Relaxed structures: AgSe2NbO7

In AgSe2NbO7, every Ag atom was replaced by Li, Na, Cu or Au. Each began in the structure of AgSe2NbO7, and the atoms and the lattice relaxed within its symmetry.

AgSe2NbO7 (Cmcm), relaxed in vdW-DF-cx (SIESTA):
{"group": "Cmcm", "cell": {"a": 10.772, "b": 7.61, "c": 7.348}, "sites": [["Ag", "4b", 0, 0.5, 0], ["Nb", "4a", 0, 0, 0], ["O", "4c", 0, 0.081, 0.75], ["O", "8g", 0.1467, 0.4773, 0.25], ["O", "16h", 0.1315, 0.1775, 0.058], ["Se", "8g", 0.2178, 0.2727, 0.25]]}

LiSe2NbO7 (Cmcm), unstable to distortion according to a learned potential, relaxed in PBE+D3(BJ) (VASP):
{"group": "Cmcm", "cell": {"a": 10.92, "b": 7.463, "c": 7.249}, "sites": [["Li", "4b", 0, 0.5, 0], ["Nb", "4a", 0, 0, 0], ["O", "4c", 0, 0.0865, 0.75], ["O", "8g", 0.1269, 0.4845, 0.25], ["O", "16h", 0.1292, 0.1801, 0.0629], ["Se", "8g", 0.2035, 0.2893, 0.25]]}

LiSe2NbO7 (Cmcm), unstable to distortion according to a learned potential, relaxed in vdW-DF-cx (SIESTA):
{"group": "Cmcm", "cell": {"a": 10.815, "b": 7.39, "c": 7.29}, "sites": [["Li", "4b", 0, 0.5, 0], ["Nb", "4a", 0, 0, 0], ["O", "4c", 0, 0.085, 0.75], ["O", "8g", 0.1303, 0.4939, 0.25], ["O", "16h", 0.1303, 0.1832, 0.0575], ["Se", "8g", 0.21, 0.293, 0.25]]}

NaSe2NbO7 (Cmcm), relaxed in r2SCAN+D3(BJ) (VASP):
{"group": "Cmcm", "cell": {"a": 10.852, "b": 7.585, "c": 7.283}, "sites": [["Na", "4b", 0, 0.5, 0], ["Nb", "4a", 0, 0, 0], ["O", "4c", 0, 0.0846, 0.75], ["O", "8g", 0.1416, 0.4711, 0.25], ["O", "16h", 0.129, 0.1764, 0.0658], ["Se", "8g", 0.2084, 0.2746, 0.25]]}

NaSe2NbO7 (Cmcm), relaxed in PBE+D3(BJ) (VASP):
{"group": "Cmcm", "cell": {"a": 10.933, "b": 7.649, "c": 7.33}, "sites": [["Na", "4b", 0, 0.5, 0], ["Nb", "4a", 0, 0, 0], ["O", "4c", 0, 0.0825, 0.75], ["O", "8g", 0.1433, 0.4711, 0.25], ["O", "16h", 0.1287, 0.1762, 0.0634], ["Se", "8g", 0.2088, 0.2731, 0.25]]}

NaSe2NbO7 (Cmcm), relaxed in vdW-DF-cx (SIESTA):
{"group": "Cmcm", "cell": {"a": 10.87, "b": 7.571, "c": 7.359}, "sites": [["Na", "4b", 0, 0.5, 0], ["Nb", "4a", 0, 0, 0], ["O", "4c", 0, 0.0811, 0.75], ["O", "8g", 0.1462, 0.481, 0.25], ["O", "16h", 0.1293, 0.1799, 0.0575], ["Se", "8g", 0.2143, 0.2773, 0.25]]}

CuSe2NbO7 (Cmcm), unstable to distortion according to a learned potential, relaxed in vdW-DF-cx (SIESTA):
{"group": "Cmcm", "cell": {"a": 10.787, "b": 7.353, "c": 7.249}, "sites": [["Cu", "4b", 0, 0.5, 0], ["Nb", "4a", 0, 0, 0], ["O", "4c", 0, 0.0873, 0.75], ["O", "8g", 0.1241, 0.4952, 0.25], ["O", "16h", 0.1316, 0.1836, 0.0573], ["Se", "8g", 0.2113, 0.2944, 0.25]]}

AuSe2NbO7 (Cmcm), unstable to distortion according to a learned potential, relaxed in vdW-DF-cx (SIESTA):
{"group": "Cmcm", "cell": {"a": 10.578, "b": 7.797, "c": 7.342}, "sites": [["Au", "4b", 0, 0.5, 0], ["Nb", "4a", 0, 0, 0], ["O", "4c", 0, 0.0797, 0.75], ["O", "8g", 0.1436, 0.4669, 0.25], ["O", "16h", 0.1347, 0.1713, 0.0591], ["Se", "8g", 0.2206, 0.2663, 0.25]]}

AuSe2NbO7 (Cmcm), held on the lattice of AgSe2NbO7, relaxed in vdW-DF-cx (SIESTA):
{"group": "Cmcm", "cell": {"a": 10.774, "b": 7.609, "c": 7.349}, "sites": [["Au", "4b", 0, 0.5, 0], ["Nb", "4a", 0, 0, 0], ["O", "4c", 0, 0.0813, 0.75], ["O", "8g", 0.1424, 0.4756, 0.25], ["O", "16h", 0.1335, 0.1742, 0.0591], ["Se", "8g", 0.2185, 0.2707, 0.25]]}
